Trigonal Ti3S2Se4 from first principles

This crystal was modelled from Sn3S2Se4 (P3m1; itself made from SnSe2 by substitution) by replacing Sn by Ti.

We optimised the atoms and lattice with plane-wave PBE+D3(BJ) in VASP, keeping the symmetry.

Computing times, on virtual CPUs of a shared server
Method | k-points | One run
PBE+D3(BJ) (VASP) | 9×9×2 | 3 min on 1 CPU
HSE06 (VASP) | 5×5×1 | 17 min on 2 CPUs
One run is the wall time to compute the 9-atom cell from scratch, at fixed geometry with those k-points, plus any analysis of its bands, orbitals and charges, which differs between methods.

The density of states is a broadened average over interpolated bands, and can be 20% or more from the value at the Fermi level itself. The formation energy's elemental references include the S8 molecule.

Property | PBE+D3(BJ)
Formation energy (eV/atom) | −1.219
Volume per atom (Å³) | 19.71
Density of states at E_F (states/eV per atom) | 0.29

It has no band gap in PBE+D3(BJ), and the states at the Fermi level are mainly Ti d.

data_Ti3S2Se4
_symmetry_space_group_name_H-M 'P3m1'
_symmetry_Int_Tables_number 156
_cell_length_a 3.437
_cell_length_b 3.437
_cell_length_c 17.341
_cell_angle_alpha 90
_cell_angle_beta 90
_cell_angle_gamma 120
loop_
_atom_site_label
_atom_site_fract_x
_atom_site_fract_y
_atom_site_fract_z
S1 0 0 0.753
S2 0 0 0.0826
Se1 0.6667 0.3333 0.9113
Se2 0 0 0.4214
Se3 0.6667 0.3333 0.5818
Se4 0.6667 0.3333 0.24
Ti1 0.3333 0.6667 0.0043
Ti2 0.3333 0.6667 0.6748
Ti3 0.3333 0.6667 0.3307